Relaxed structures: GdBi2O4Cl

Biaxial strain was applied to GdBi2O4Cl in the (001) plane. Positive strain is tensile. The atoms and the rest of the lattice relaxed, so that the only stress is the imposed one.

GdBi2O4Cl (P4/mmm), spin-polarized, relaxed in r2SCAN:
{"group": "P4/mmm", "cell": {"a": 3.885, "c": 9.02}, "sites": [["Bi", "2h", 0.5, 0.5, 0.2787], ["Cl", "1b", 0, 0, 0.5], ["Gd", "1a", 0, 0, 0], ["O", "4i", 0, 0.5, 0.157]]}

GdBi2O4Cl (P4/mmm), spin-polarized, relaxed in PBE0:
{"group": "P4/mmm", "cell": {"a": 3.877, "c": 9.038}, "sites": [["Bi", "2h", 0.5, 0.5, 0.2773], ["Cl", "1b", 0, 0, 0.5], ["Gd", "1a", 0, 0, 0], ["O", "4i", 0, 0.5, 0.157]]}

GdBi2O4Cl (P4/mmm), spin-polarized, relaxed in HSE06:
{"group": "P4/mmm", "cell": {"a": 3.878, "c": 9.048}, "sites": [["Bi", "2h", 0.5, 0.5, 0.277], ["Cl", "1b", 0, 0, 0.5], ["Gd", "1a", 0, 0, 0], ["O", "4i", 0, 0.5, 0.1568]]}

GdBi2O4Cl (P4/mmm), -1% biaxial strain in the (001) plane, spin-polarized, relaxed in PBEsol:
{"group": "P4/mmm", "cell": {"a": 3.829, "c": 8.941}, "sites": [["Bi", "2h", 0.5, 0.5, 0.2834], ["Cl", "1b", 0, 0, 0.5], ["Gd", "1a", 0, 0, 0], ["O", "4i", 0, 0.5, 0.1578]]}

GdBi2O4Cl (P4/mmm), -1% biaxial strain in the (001) plane, spin-polarized, relaxed in HSE06:
{"group": "P4/mmm", "cell": {"a": 3.839, "c": 9.109}, "sites": [["Bi", "2h", 0.5, 0.5, 0.2776], ["Cl", "1b", 0, 0, 0.5], ["Gd", "1a", 0, 0, 0], ["O", "4i", 0, 0.5, 0.1567]]}

GdBi2O4Cl (P4/mmm), -2% biaxial strain in the (001) plane, spin-polarized, relaxed in PBEsol:
{"group": "P4/mmm", "cell": {"a": 3.79, "c": 9.011}, "sites": [["Bi", "2h", 0.5, 0.5, 0.2838], ["Cl", "1b", 0, 0, 0.5], ["Gd", "1a", 0, 0, 0], ["O", "4i", 0, 0.5, 0.1577]]}

GdBi2O4Cl (P4/mmm), -2% biaxial strain in the (001) plane, spin-polarized, relaxed in HSE06:
{"group": "P4/mmm", "cell": {"a": 3.8, "c": 9.175}, "sites": [["Bi", "2h", 0.5, 0.5, 0.2782], ["Cl", "1b", 0, 0, 0.5], ["Gd", "1a", 0, 0, 0], ["O", "4i", 0, 0.5, 0.1566]]}

GdBi2O4Cl (P4/mmm), -3% biaxial strain in the (001) plane, spin-polarized, relaxed in PBEsol:
{"group": "P4/mmm", "cell": {"a": 3.751, "c": 9.084}, "sites": [["Bi", "2h", 0.5, 0.5, 0.2841], ["Cl", "1b", 0, 0, 0.5], ["Gd", "1a", 0, 0, 0], ["O", "4i", 0, 0.5, 0.1574]]}

GdBi2O4Cl (P4/mmm), -3% biaxial strain in the (001) plane, spin-polarized, relaxed in r2SCAN:
{"group": "P4/mmm", "cell": {"a": 3.768, "c": 9.228}, "sites": [["Bi", "2h", 0.5, 0.5, 0.28], ["Cl", "1b", 0, 0, 0.5], ["Gd", "1a", 0, 0, 0], ["O", "4i", 0, 0.5, 0.1564]]}

GdBi2O4Cl (P4/mmm), -3% biaxial strain in the (001) plane, spin-polarized, relaxed in PBE0:
{"group": "P4/mmm", "cell": {"a": 3.761, "c": 9.234}, "sites": [["Bi", "2h", 0.5, 0.5, 0.2789], ["Cl", "1b", 0, 0, 0.5], ["Gd", "1a", 0, 0, 0], ["O", "4i", 0, 0.5, 0.1566]]}

GdBi2O4Cl (P4/mmm), -3% biaxial strain in the (001) plane, spin-polarized, relaxed in HSE06:
{"group": "P4/mmm", "cell": {"a": 3.761, "c": 9.243}, "sites": [["Bi", "2h", 0.5, 0.5, 0.2786], ["Cl", "1b", 0, 0, 0.5], ["Gd", "1a", 0, 0, 0], ["O", "4i", 0, 0.5, 0.1564]]}

GdBi2O4Cl (P4/mmm), -3% biaxial strain in the (001) plane, other dimensions held, spin-polarized, relaxed in PBEsol:
{"group": "P4/mmm", "cell": {"a": 3.751, "c": 8.876}, "sites": [["Bi", "2h", 0.5, 0.5, 0.2886], ["Cl", "1b", 0, 0, 0.5], ["Gd", "1a", 0, 0, 0], ["O", "4i", 0, 0.5, 0.1599]]}

GdBi2O4Cl (P4/mmm), -3% biaxial strain in the (001) plane, other dimensions held, spin-polarized, relaxed in HSE06:
{"group": "P4/mmm", "cell": {"a": 3.761, "c": 9.052}, "sites": [["Bi", "2h", 0.5, 0.5, 0.2828], ["Cl", "1b", 0, 0, 0.5], ["Gd", "1a", 0, 0, 0], ["O", "4i", 0, 0.5, 0.1587]]}
